Crystal record: Cr3Mn (Cmcm)

Cr3Mn was built from Cr3Ru (Cmcm) by replacing Ru by Mn.

PBEsol: plane-wave DFT (VASP), gave the structure
PET-OMat-S: machine-learned potential, relaxed for itself
r2SCAN: meta-GGA DFT (VASP), at the PBEsol geometry

Computing times, on virtual CPUs of a shared AMD EPYC server
Method | k-points | One run
PBEsol (VASP) | 8×8×9 | not given
r2SCAN (VASP) | 8×8×9 | not given
PET-OMat-S | n/a | under 1 s on 1 CPU
PBEsol+DMFT (w2dynamics) | 8×8×8 | 22 min on 8 CPUs
One run is the wall time to compute the 8-atom cell from scratch, at fixed geometry with those k-points, plus any analysis of its bands, orbitals and charges, which differs between methods. DMFT's k-points and times are for primitive cells, which can have fewer atoms, and one run covers its bands and all the iterations of its loop.

The properties listed below are for a state with no moment on Cr or Mn. The formation energy's elemental references include antiferromagnetic fcc Mn. The density of states is a broadened average over interpolated bands, and can be 20% or more from the value at the Fermi level itself.

{"space_group": "Cmcm (No. 63)", "abc_angstrom": [5.594, 7.906, 3.952], "angles": [90, 90, 90], "sites": [["Cr", "4c", 0, 0.1273, 0.75], ["Cr", "8g", 0.2487, 0.1249, 0.25], ["Mn", "4c", 0, 0.3782, 0.25]]}

Property | Method and value
Formation energy (eV/atom) | PBEsol gives 0.012, PET-OMat-S gives 0.011
Volume per atom (Å³) | PBEsol gives 10.92, PET-OMat-S gives 11.41
Bulk modulus (GPa) | PET-OMat-S gives 186
Density of states at E_F (states/eV per atom) | PBEsol gives 1.18, r2SCAN gives 1.08

It has no band gap in PBEsol, and the states at the Fermi level are mainly Cr d and Mn d. Dynamical mean-field theory (PBEsol+DMFT in w2dynamics; U = 4.5 eV and J = 0.7 eV on Cr d; U = 6 eV and J = 0.76 eV on Mn d) describes the paramagnet at 600 K. Such results depend on U and J. The paramagnet is a Fermi liquid. It has a mass enhancement of 1.3 and no large unscreened d moment.

At 0 K, PET-OMat-S finds no imaginary vibration in a supercell of 64 atoms.